Crystal record: PbVCSn (P3m1)

This crystal was derived from GeSiCSn (P3m1; itself made from SiC by substitution) by replacing Si by Ta, then replacing Ta by V, then replacing Ge by Pb.

How was it computed?
GPAW relaxed the cell in PBEsol, with GPAW's PBE PAW data sets, plane waves to 550 eV, Gaussian smearing of 0.1 eV. A copy was also relaxed with the machine-learned potential PET-OMat-S and LDA (VASP).

Computing times, on virtual CPUs of a shared server
Method | k-points | One run
PBEsol (GPAW) | 12×12×5 | 2 min on 4 CPUs
LDA (VASP) | 12×12×5 | not given
PET-OMat-S | n/a | under 1 s on 1 CPU
One run is the wall time to compute the 4-atom cell from scratch, at fixed geometry with those k-points, plus any analysis of its bands, orbitals and charges, which differs between methods.

A machine-learned potential finds that this structure, once disturbed, distorts and gains at least 99 meV per atom. The density of states is a broadened average over interpolated bands, and can be 20% or more from the value at the Fermi level itself. The formation energy's elemental references include diamond-cubic C. The Fermi velocity is from interpolated bands, which at times puts it 10 to 20% too low. The spins were started parallel, and another order may lie lower.

What does the calculation predict?
Property | PBEsol | PET-OMat-S | LDA
Formation energy (eV/atom) | 0.767 | 0.726 | 0.832
Spin moment per atom (μB) | 0.41 | n/a | 0.34
Volume per atom (Å³) | 20.12 | 21.36 | 19.77
Bulk modulus (GPa) | n/a | 63 | n/a
Density of states at E_F (states/eV per atom) | 0.78 | n/a | 0.86
Mean Fermi velocity (10⁵ m/s) | 2.5 | n/a | 2.3

It has no band gap in PBEsol, and the states at the Fermi level are mainly V d.

What is known of its stability?
At 0 K, PET-OMat-S finds it unstable, with imaginary vibration in a supercell of 16 atoms (down to 81i cm⁻¹). In PBEsol it is unstable against its elements.

Where are the atoms?
The crystal is trigonal (P3m1). Its primitive cell in fractional coordinates:
a, b, c = 3.446, 3.446, 7.826 Å; α, β, γ = 90°, 90°, 120°
C 0.6667 0.3333 0.148
V 0.6667 0.3333 0.3909
Pb 0.3333 0.6667 0.6625
Sn 0.3333 0.6667 0.0486